Tetragonal MnFeZn4 from first principles

The starting structure is a calculated one from the Alexandria database (agm005828250).

Method
r2SCAN: meta-GGA DFT (our DFT code), gave the structure
HSE06: hybrid DFT (our DFT code), relaxed for itself
PBEsol: plane-wave DFT (our DFT code), relaxed for itself

Computing times, on virtual CPUs of a shared AMD EPYC server
Method | k-points | One run
r2SCAN (our DFT code) | 13×13×3 | 79 s on 1 CPU
PBEsol (our DFT code) | 13×13×3 | 47 s on 1 CPU
TM (VASP) | 13×13×3 | not given
r2SCAN (our DFT code, second run) | 13×13×3 | 69 s on 1 CPU
HISS (our DFT code) | 11×11×3 | 1.7 min on 8 CPUs
HSE06 (our DFT code) | 11×11×3 | 67 s on 8 CPUs
PBEsol+DMFT (w2dynamics) | 14×14×4 | not given
One run is the wall time to compute the 6-atom cell from scratch, at fixed geometry with those k-points, plus any analysis of its bands, orbitals and charges, which differs between methods. DMFT's k-points and times are for primitive cells, which can have fewer atoms, and one run covers its bands and all the iterations of its loop.

r2SCAN tends to overstate a metal's moments. The formation energy's elemental references include antiferromagnetic fcc Mn. HSE06 tends to make a metal's bands too wide and its moments too large, so a GGA is often nearer to measurement. The density of states is a broadened average over interpolated bands, and can be 20% or more from the value at the Fermi level itself. Bulk MnFeZn4 was computed with parallel spins. At its relaxed geometry under PBEsol, the lower of two antiparallel starts ends about 20 meV per magnetic atom higher, and no other order was tried. That test may not hold for r2SCAN, which finds much larger moments.

Structure
{"space_group": "P4/mmm (No. 123)", "abc_angstrom": [2.711, 2.711, 11.116], "angles": [90, 90, 90], "sites": [["Mn", "1a", 0, 0, 0], ["Fe", "1d", 0.5, 0.5, 0.5], ["Zn", "2g", 0, 0, 0.3389], ["Zn", "2h", 0.5, 0.5, 0.1708]]}

Properties
Property | Method and value
Formation energy (eV/atom) | r2SCAN gives −0.032, HSE06 gives −0.024, PBEsol gives 0.024
Spin moment per atom (μB) | r2SCAN gives 1.08, HSE06 gives 1.17, PBEsol gives 0.80
Volume per atom (Å³) | r2SCAN gives 13.61, HSE06 gives 14.48, PBEsol gives 12.80
Bulk modulus (GPa) | HSE06 gives 89, PBEsol gives 122
Density of states at E_F (states/eV per atom) | r2SCAN gives 0.45, HSE06 gives 0.26, PBEsol gives 0.48
Shear modulus (GPa) | HSE06 gives 55, PBEsol gives 49

It has no band gap in r2SCAN. It has none in HISS or HSE06 either. Dynamical mean-field theory (PBEsol+DMFT in w2dynamics; U = 6.6 eV and J = 0.82 eV on Fe d; U = 6 eV and J = 0.76 eV on Mn d) describes the paramagnet at 600 K. Such results depend on U and J. The paramagnet is a bad metal, in which d electrons of Mn and Fe scatter too strongly to form quasiparticles, so it has no mass enhancement. It has unscreened d moments of up to 3.2 μB.

Stability
At 0 K, r2SCAN finds no imaginary vibration at the zone centre.